Relaxed structures: CoNi2Cu2Al5

In CoNi2Cu2Al5, one Al atom in 20 (next to 6 Al, 4 Co and 4 Cu) was replaced by Zn, In or Pb. All runs used one cell of 40 atoms, in which the atoms and the lattice relaxed.

CoNi2Cu2Al5 (P4mm), spin-polarized, relaxed in r2SCAN:
{"group": "P4mm", "cell": {"a": 2.884, "c": 14.597}, "sites": [["Al", "1a", 0, 0, 0.1134], ["Al", "1a", 0, 0, 0.3007], ["Al", "1a", 0, 0, 0.4958], ["Al", "1a", 0, 0, 0.6883], ["Al", "1a", 0, 0, 0.9014], ["Co", "1b", 0.5, 0.5, 0.2045], ["Cu", "1b", 0.5, 0.5, 0.0063], ["Cu", "1b", 0.5, 0.5, 0.796], ["Ni", "1b", 0.5, 0.5, 0.3989], ["Ni", "1b", 0.5, 0.5, 0.5947]]}

CoNi2Cu2Al5 (P4mm), spin-polarized, relaxed in PBEsol:
{"group": "P4mm", "cell": {"a": 2.871, "c": 14.669}, "sites": [["Al", "1b", 0.5, 0.5, 0.1134], ["Al", "1b", 0.5, 0.5, 0.3011], ["Al", "1b", 0.5, 0.5, 0.4954], ["Al", "1b", 0.5, 0.5, 0.6883], ["Al", "1b", 0.5, 0.5, 0.9016], ["Co", "1a", 0, 0, 0.2045], ["Cu", "1a", 0, 0, 0.0065], ["Cu", "1a", 0, 0, 0.7961], ["Ni", "1a", 0, 0, 0.3984], ["Ni", "1a", 0, 0, 0.5946]]}

Zn substituting for Al (next to 6 Al, 4 Co and 4 Cu) in CoNi2Cu2Al5 (P4mm), 1 in 20, spin-polarized, relaxed in r2SCAN:
{"group": "I4mm", "cell": {"a": 5.752, "c": 29.331}, "sites": [["Al", "2a", 0, 0, 0.0023], ["Al", "2a", 0, 0, 0.0997], ["Al", "2a", 0, 0, 0.1927], ["Al", "2a", 0, 0, 0.2992], ["Al", "2a", 0, 0, 0.4061], ["Al", "2a", 0, 0, 0.5023], ["Al", "2a", 0, 0, 0.6005], ["Al", "2a", 0, 0, 0.7991], ["Al", "2a", 0, 0, 0.906], ["Al", "4b", 0, 0.5, 0.0022], ["Al", "4b", 0, 0.5, 0.0996], ["Al", "4b", 0, 0.5, 0.1927], ["Al", "4b", 0, 0.5, 0.2991], ["Al", "4b", 0, 0.5, 0.4061], ["Co", "8c", 0.2486, 0.2486, 0.147], ["Cu", "8c", 0.2486, 0.2486, 0.2466], ["Cu", "8c", 0.25, 0.25, 0.3521], ["Ni", "8c", 0.2496, 0.2496, 0.5507], ["Ni", "8c", 0.2499, 0.2499, 0.9529], ["Zn", "2a", 0, 0, 0.6952]]}

Zn substituting for Al (next to 6 Al, 4 Co and 4 Cu) in CoNi2Cu2Al5 (P4mm), 1 in 20, spin-polarized, relaxed in PBEsol:
{"group": "I4mm", "cell": {"a": 5.729, "c": 29.448}, "sites": [["Al", "2a", 0, 0, 0.0025], ["Al", "2a", 0, 0, 0.0995], ["Al", "2a", 0, 0, 0.1926], ["Al", "2a", 0, 0, 0.2992], ["Al", "2a", 0, 0, 0.4061], ["Al", "2a", 0, 0, 0.5024], ["Al", "2a", 0, 0, 0.6003], ["Al", "2a", 0, 0, 0.7988], ["Al", "2a", 0, 0, 0.9061], ["Al", "4b", 0, 0.5, 0.0024], ["Al", "4b", 0, 0.5, 0.0994], ["Al", "4b", 0, 0.5, 0.1927], ["Al", "4b", 0, 0.5, 0.299], ["Al", "4b", 0, 0.5, 0.4061], ["Co", "8c", 0.2488, 0.2488, 0.147], ["Cu", "8c", 0.2482, 0.2482, 0.2465], ["Cu", "8c", 0.2498, 0.2498, 0.8521], ["Ni", "8c", 0.2495, 0.2495, 0.5509], ["Ni", "8c", 0.2499, 0.2499, 0.953], ["Zn", "2a", 0, 0, 0.6953]]}

In substituting for Al (next to 6 Al, 4 Co and 4 Cu) in CoNi2Cu2Al5 (P4mm), 1 in 20, spin-polarized, relaxed in r2SCAN:
{"group": "I4mm", "cell": {"a": 5.808, "c": 29.257}, "sites": [["Al", "2a", 0, 0, 0.0015], ["Al", "2a", 0, 0, 0.0978], ["Al", "2a", 0, 0, 0.1908], ["Al", "2a", 0, 0, 0.3049], ["Al", "2a", 0, 0, 0.4055], ["Al", "2a", 0, 0, 0.5014], ["Al", "2a", 0, 0, 0.5982], ["Al", "2a", 0, 0, 0.7993], ["Al", "2a", 0, 0, 0.9071], ["Al", "4b", 0, 0.5, 0.0014], ["Al", "4b", 0, 0.5, 0.0982], ["Al", "4b", 0, 0.5, 0.1923], ["Al", "4b", 0, 0.5, 0.3005], ["Al", "4b", 0, 0.5, 0.4061], ["Co", "8c", 0.2467, 0.2467, 0.1451], ["Cu", "8c", 0.2316, 0.2316, 0.2496], ["Cu", "8c", 0.2441, 0.2441, 0.853], ["In", "2a", 0, 0, 0.6983], ["Ni", "8c", 0.2491, 0.2491, 0.4527], ["Ni", "8c", 0.2497, 0.2497, 0.5491]]}

In substituting for Al (next to 6 Al, 4 Co and 4 Cu) in CoNi2Cu2Al5 (P4mm), 1 in 20, spin-polarized, relaxed in PBEsol:
{"group": "I4mm", "cell": {"a": 5.774, "c": 29.448}, "sites": [["Al", "2a", 0, 0, 0.0017], ["Al", "2a", 0, 0, 0.0975], ["Al", "2a", 0, 0, 0.1906], ["Al", "2a", 0, 0, 0.3053], ["Al", "2a", 0, 0, 0.4054], ["Al", "2a", 0, 0, 0.5017], ["Al", "2a", 0, 0, 0.5979], ["Al", "2a", 0, 0, 0.7986], ["Al", "2a", 0, 0, 0.9074], ["Al", "4b", 0, 0.5, 0.0016], ["Al", "4b", 0, 0.5, 0.0979], ["Al", "4b", 0, 0.5, 0.1922], ["Al", "4b", 0, 0.5, 0.3005], ["Al", "4b", 0, 0.5, 0.4062], ["Co", "8c", 0.2473, 0.2473, 0.145], ["Cu", "8c", 0.2307, 0.2307, 0.2496], ["Cu", "8c", 0.2427, 0.2427, 0.8529], ["In", "2a", 0, 0, 0.6984], ["Ni", "8c", 0.2488, 0.2488, 0.4529], ["Ni", "8c", 0.2497, 0.2497, 0.5494]]}

Pb substituting for Al (next to 6 Al, 4 Co and 4 Cu) in CoNi2Cu2Al5 (P4mm), 1 in 20, spin-polarized, relaxed in r2SCAN:
{"group": "I4mm", "cell": {"a": 5.826, "c": 29.333}, "sites": [["Al", "2a", 0, 0, 0.0011], ["Al", "2a", 0, 0, 0.0969], ["Al", "2a", 0, 0, 0.1901], ["Al", "2a", 0, 0, 0.3073], ["Al", "2a", 0, 0, 0.4058], ["Al", "2a", 0, 0, 0.501], ["Al", "2a", 0, 0, 0.5963], ["Al", "2a", 0, 0, 0.8005], ["Al", "2a", 0, 0, 0.9073], ["Al", "4b", 0, 0.5, 0.0011], ["Al", "4b", 0, 0.5, 0.0973], ["Al", "4b", 0, 0.5, 0.1917], ["Al", "4b", 0, 0.5, 0.3012], ["Al", "4b", 0, 0.5, 0.4063], ["Co", "8c", 0.2467, 0.2467, 0.1443], ["Cu", "8c", 0.2253, 0.2253, 0.251], ["Cu", "8c", 0.2434, 0.2434, 0.8534], ["Ni", "8c", 0.2491, 0.2491, 0.4526], ["Ni", "8c", 0.2499, 0.2499, 0.0485], ["Pb", "2a", 0, 0, 0.699]]}

Pb substituting for Al (next to 6 Al, 4 Co and 4 Cu) in CoNi2Cu2Al5 (P4mm), 1 in 20, spin-polarized, relaxed in PBEsol:
{"group": "I4mm", "cell": {"a": 5.802, "c": 29.45}, "sites": [["Al", "2a", 0, 0, 0.0013], ["Al", "2a", 0, 0, 0.0967], ["Al", "2a", 0, 0, 0.1899], ["Al", "2a", 0, 0, 0.3079], ["Al", "2a", 0, 0, 0.4056], ["Al", "2a", 0, 0, 0.5012], ["Al", "2a", 0, 0, 0.5962], ["Al", "2a", 0, 0, 0.7998], ["Al", "2a", 0, 0, 0.9077], ["Al", "4b", 0, 0.5, 0.0013], ["Al", "4b", 0, 0.5, 0.0971], ["Al", "4b", 0, 0.5, 0.1917], ["Al", "4b", 0, 0.5, 0.3011], ["Al", "4b", 0, 0.5, 0.4063], ["Co", "8c", 0.247, 0.247, 0.144], ["Cu", "8c", 0.2241, 0.2241, 0.2512], ["Cu", "8c", 0.2414, 0.2414, 0.8534], ["Ni", "8c", 0.2488, 0.2488, 0.4528], ["Ni", "8c", 0.25, 0.25, 0.0486], ["Pb", "2a", 0, 0, 0.6991]]}
